HfCo2P12 (C2/c)

The starting structure is that of TiMn2P12 (C2/c), with Mn replaced by Co, and Ti replaced by Hf.

VASP relaxed the atoms and the lattice in PBE, with PBE PAW potentials (P, Co, Hf_pv), a 520 eV cutoff, Gaussian smearing of 0.1 eV and 5×5×3 k-points along the computed cell's own vectors. The spins are collinear and spin–orbit coupling is left out, so no moment has an orbital part. An atom's moment is the part within a sphere round it, so the atoms' moments needn't add up to the cell's.

Computing times, on virtual CPUs of a shared Intel Xeon server
Method | k-points | Work | Runs | Total CPU time
PBE (VASP) | 5×5×3 | 1 cell of 30 atoms, relaxed | 5 | 7 h
A total includes any relaxation, mostly from another method's geometry, and further runs for band edges, spin states, other properties or references, whose cells and meshes can differ.

The PBE formation energy is against the pure elements, each relaxed by the same method, and has no fitted corrections. In a test on known compounds, such values lay typically 0.05 eV per atom from measured enthalpies, and over 0.18 in one case of ten. It doesn't show whether the crystal is stable against other compounds.

The crystal is monoclinic, C2/c (No. 15), with a = 16.713 Å, b = 5.752 Å, c = 10.843 Å, β = 117.7°. These and the sites are of the conventional cell, and the computed one has 30 atoms.

Element | Site | Position | Spin moment in PBE (μB)
P | 8f | 0.2245, 0.1880, 0.0735 | 0.00
P | 8f | 0.0678, 0.3528, 0.1723 | 0.00
P | 8f | 0.3432, 0.3351, 0.2517 | 0.00
P | 8f | 0.0277, 0.0512, 0.4272 | 0.00
P | 8f | 0.1160, 0.4539, 0.0097 | 0.00
P | 8f | 0.1854, 0.1828, 0.3541 | 0.00
Co | 8f | 0.1717, 0.1773, 0.5526 | 0.00
Hf | 4e | 0, 0.7002, 1/4 | 0.00

Property | Method and value
Net spin moment of the 30-atom cell | PBE gives 0.00 μB
Formation energy | PBE gives −0.427 eV/atom
Volume | PBE gives 15.38 Å³ per atom

In PBE the state given has no atom with a moment of 0.1 μB or more, and no gap or one of under 0.1 eV. Its spins started with sizes of 2.5 μB on Co. The crystal was first relaxed from a start with parallel spins, and two other patterns of signs were then tried at that geometry. Both ended with much the same moments as the first. An order that wasn't tried may lie lower. The relaxation kept the symmetry of the atoms and their starting spins. Any distortions of under 0.02 Å were then averaged out.